Computed properties of CsRb3Ge2Cl6Br2 (Amm2)

This crystal was modelled from Cs2SnCl3Br (I4mm) by replacing Sn by Ge, then replacing 75% of the Cs by Rb in an ordered pattern.

How was it computed?
VASP relaxed the cell in HSE06, with PBE PAW potentials (Cl, Ge_d, Br, Rb_sv, Cs_sv), a 500 eV cutoff, Gaussian smearing of 0.02 eV, 25% exact exchange screened at 0.2 1/Å, and energies, forces and stresses corrected to twice the k-points along each axis by r2SCAN's change. That geometry also served for G0W0@PBE (VASP).

Computing times, on virtual CPUs of a shared Intel Xeon server
Method | k-points | One run
HSE06 (VASP) | 2×2×2 | 4.6 min on 8 CPUs
r2SCAN (VASP) | 4×3×4 | 6.4 min on 2 CPUs
rSCAN (VASP) | 4×3×4 | 9.4 min on 1 CPU
N12-SX (VASP) | 2×2×2 | 3.8 min on 8 CPUs
G0W0@PBE (VASP) | 2×2×2 | 17 min on 16 CPUs
evGW0@r2SCAN (VASP) | 2×1×2 | 6.6 min on 16 CPUs
One run is the wall time to compute the 14-atom cell from scratch, at fixed geometry with those k-points, plus any analysis of its bands, orbitals and charges, which differs between methods. Semilocal runs correct the energies, forces and stresses of HSE06 (VASP) for a coarse k-mesh, and a single run's time leaves them out.

The G0W0@PBE gap is rough, as its basis and k-mesh aren't fully converged. The formation energy's elemental references include the Br2 molecule. The HSE06 k-mesh is coarse, which can put its gap about 0.05 eV off.

Where are the atoms?
The crystal is orthorhombic (Amm2). Its primitive cell in fractional coordinates:
a, b, c = 7.457, 7.457, 9.389 Å; α, β, γ = 90°, 66.6°, 90°
Cl 0.4837 0 0.0327
Cl 0.9866 0.5 0.0268
Cl 0.8828 0.2483 0.7375
Cl 0.3797 0.7517 0.7375
Cl 0.3797 0.2483 0.7375
Cl 0.8828 0.7517 0.7375
Br 0.3068 0.5 0.3863
Br 0.8047 0 0.3906
Ge 0.1302 0.5 0.7396
Ge 0.6286 0 0.7428
Rb 0.0009 0 0.9982
Rb 0.5023 0.5 0.9955
Rb 0.2781 0 0.4438
Cs 0.781 0.5 0.4379

What does the calculation predict?
Method | Band gap (eV) | Formation energy (eV/atom) | Volume per atom (Å³)
HSE06 | 2.33 | −1.515 | 34.23
G0W0@PBE | 2.68 | n/a | n/a

In HSE06 the gap is direct in this ordered cell; the valence edge is mainly Cl p and Ge s; the conduction edge is mainly Ge p. The self-consistent evGW0@r2SCAN in the program VASP gives a band gap of 2.75 eV. PBEsol in the program VASP disagrees on the band gap, giving 1.38 eV. Local-orbital LDA in the program SIESTA disagrees on the band gap, giving 1.55 eV.

What is known of its stability?
At 0 K, the machine-learned potential PET-OMAD-S finds it unstable, with imaginary vibration at the zone centre (down to 35i cm⁻¹).